Relaxed structures: Zr3TiN4

The amount of Hf in Zr3TiN4 was varied, by putting it in place of one Zr atom (site 1 of 2) in cells of 32 and 16 atoms. In each cell the atoms and the lattice relaxed.

Hf substituting for Zr (site 1 of 2) in Zr3TiN4 (I4/mmm), 8.33% Hf, relaxed in r2SCAN:
{"group": "I-42m", "cell": {"a": 6.383, "c": 18.027}, "sites": [["Hf", "2b", 0, 0, 0.5], ["N", "4e", 0, 0, 0.1251], ["N", "4e", 0, 0, 0.3767], ["N", "8h", 0, 0.5, 0.125], ["N", "8i", 0.2466, 0.2466, 0.5023], ["N", "8i", 0.25, 0.25, 0.7476], ["Ti", "8i", 0.2452, 0.2452, 0.1253], ["Zr", "2a", 0, 0, 0], ["Zr", "4c", 0, 0.5, 0], ["Zr", "4d", 0, 0.5, 0.25], ["Zr", "4e", 0, 0, 0.2502], ["Zr", "8i", 0.2498, 0.2498, 0.8748]]}

Hf substituting for Zr (site 1 of 2) in Zr3TiN4 (I4/mmm), 8.33% Hf, relaxed in PBEsol:
{"group": "I-42m", "cell": {"a": 6.338, "c": 17.897}, "sites": [["Hf", "2b", 0, 0, 0.5], ["N", "4e", 0, 0, 0.1251], ["N", "4e", 0, 0, 0.3764], ["N", "8h", 0, 0.5, 0.125], ["N", "8i", 0.2474, 0.2474, 0.5026], ["N", "8i", 0.2499, 0.2499, 0.7474], ["Ti", "8i", 0.247, 0.247, 0.1252], ["Zr", "2a", 0, 0, 0], ["Zr", "4c", 0, 0.5, 0], ["Zr", "4d", 0, 0.5, 0.25], ["Zr", "4e", 0, 0, 0.2502], ["Zr", "8i", 0.2498, 0.2498, 0.8749]]}

Hf substituting for Zr (site 1 of 2) in Zr3TiN4 (I4/mmm), 8.33% Hf, relaxed in HSE06:
{"group": "I-42m", "cell": {"a": 6.353, "c": 17.926}, "sites": [["Hf", "2b", 0, 0, 0.5], ["N", "4e", 0, 0, 0.1252], ["N", "4e", 0, 0, 0.3765], ["N", "8h", 0, 0.5, 0.125], ["N", "8i", 0.2468, 0.2468, 0.5025], ["N", "8i", 0.2499, 0.2499, 0.7474], ["Ti", "8i", 0.2415, 0.2415, 0.1254], ["Zr", "2a", 0, 0, 0], ["Zr", "4c", 0, 0.5, 0], ["Zr", "4d", 0, 0.5, 0.25], ["Zr", "4e", 0, 0, 0.2502], ["Zr", "8i", 0.2498, 0.2498, 0.8747]]}

Hf substituting for Zr (site 1 of 2) in Zr3TiN4 (I4/mmm), 16.7% Hf, relaxed in r2SCAN:
16
Lattice="-2.258 2.258 -4.4946 2.258 -2.258 -4.4946 -4.5113 -4.5113 0" pbc="T T T"
N -4.483 -4.509 -6.782
N -2.258 -2.284 -6.701
N -2.254 -4.512 -4.521
N -4.512 -2.254 -4.468
N 0.001 -2.257 -4.493
Ti -2.233 -2.233 -4.495
N -2.257 0.001 -4.497
Zr -0.003 -0.003 -4.495
N -2.284 -2.258 -2.288
N -4.509 -4.483 -2.207
Zr -2.254 -4.512 -2.247
Hf -4.512 -2.254 -2.247
Zr 0.001 -2.257 -2.247
Zr -2.257 0.001 -2.247
Zr -2.252 -2.252 0
Ti -0.022 -0.022 0

Hf substituting for Zr (site 1 of 2) in Zr3TiN4 (I4/mmm), 16.7% Hf, relaxed in PBEsol:
16
Lattice="-2.2424 2.2424 -4.4623 2.2424 -2.2424 -4.4623 -4.4793 -4.4793 0" pbc="T T T"
N -4.456 -4.478 -6.74
N -2.241 -2.263 -6.647
N -2.238 -4.481 -4.484
Ti -2.223 -2.223 -4.462
N 0.001 -2.241 -4.46
N -2.241 0.001 -4.464
Zr -0.002 -0.002 -4.462
N -4.481 -2.238 -4.44
N -2.263 -2.241 -2.277
N -4.478 -4.456 -2.185
Zr -2.238 -4.481 -2.231
Hf -4.481 -2.238 -2.231
Zr 0.001 -2.241 -2.231
Zr -2.241 0.001 -2.231
Zr -2.237 -2.237 0
Ti -0.017 -0.017 0

Hf substituting for Zr (site 1 of 2) in Zr3TiN4 (I4/mmm), 16.7% Hf, relaxed in HSE06:
16
Lattice="-2.2468 2.2468 -4.4703 2.2468 -2.2468 -4.4703 -4.4915 -4.4915 0" pbc="T T T"
N -4.467 -4.488 -6.747
N -2.249 -2.27 -6.664
N -2.245 -4.492 -4.492
Ti -2.213 -2.213 -4.47
N 0.001 -2.246 -4.468
N -2.246 0.001 -4.473
Zr -0.003 -0.003 -4.47
N -4.492 -2.245 -4.449
N -2.27 -2.249 -2.277
N -4.488 -4.467 -2.193
Zr -2.245 -4.492 -2.235
Hf -4.492 -2.245 -2.235
Zr 0.001 -2.246 -2.235
Zr -2.246 0.001 -2.235
Zr -2.242 -2.242 0
Ti -0.033 -0.033 0
